Na2AlGaSi4O12 (C2)

Na2AlGaSi4O12 was built from NaAlSi2O6 (C2/c) by replacing 50% of the Al by Ga in an ordered pattern.

Structure relaxed by PBE in the program Quantum ESPRESSO. Also run on that structure: the hybrid HSE06 (VASP). Relaxed separately: the machine-learned potential MACE-MPA-0.

Computing times, on virtual CPUs of a shared server
Method | k-points | One run
PBE (Quantum ESPRESSO) | 4×4×4 | 2.4 min on 6 CPUs
r2SCAN+rVV10 (VASP) | 4×4×4 | not given
HSE06 (VASP) | 2×2×3 | not given
MACE-MPA-0 | n/a | under 1 s on 1 CPU
One run is the wall time to compute the 20-atom cell from scratch, at fixed geometry with those k-points, plus any analysis of its bands, orbitals and charges, which differs between methods.

The crystal is monoclinic, C2 (No. 5), with a = 9.638 Å, b = 8.746 Å, c = 5.320 Å, β = 107.8°. Its sites are O 4c (0.350, 0.008, 0.255), 4c (0.146, 0.492, 0.243), 4c (0.363, 0.260, 0.546), 4c (0.357, 0.741, 0.048), 4c (0.391, 0.421, 0.129), 4c (0.112, 0.075, 0.389); Na 2a (0, 0.701, 0), 2b (0, 0.301, 1/2); Ga 2a (0, 0.098, 0); Al 2b (0, 0.902, 1/2); Si 4c (0.211, 0.409, 0.024), 4c (0.291, 0.093, 0.480). Na has 6 O at 2.40 to 2.44 Å; Al has 6 O at 1.88 to 2.05 Å; Ga has 6 O at 1.94 to 2.10 Å.

Property | Method and value
Band gap (eV) | PBE gives 4.65, HSE06 gives 6.50
Formation energy (eV/atom) | PBE gives −2.581, MACE-MPA-0 gives −2.754
Volume per atom (Å³) | PBE gives 10.67, MACE-MPA-0 gives 10.69
Bulk modulus (GPa) | MACE-MPA-0 gives 118
Harmonic-mean electron mass (m_e) | PBE gives 0.448

In PBE the gap is nearly direct; the valence edge is mainly O p.

At 0 K, MACE-MPA-0 finds no imaginary vibration in a supercell of 40 atoms.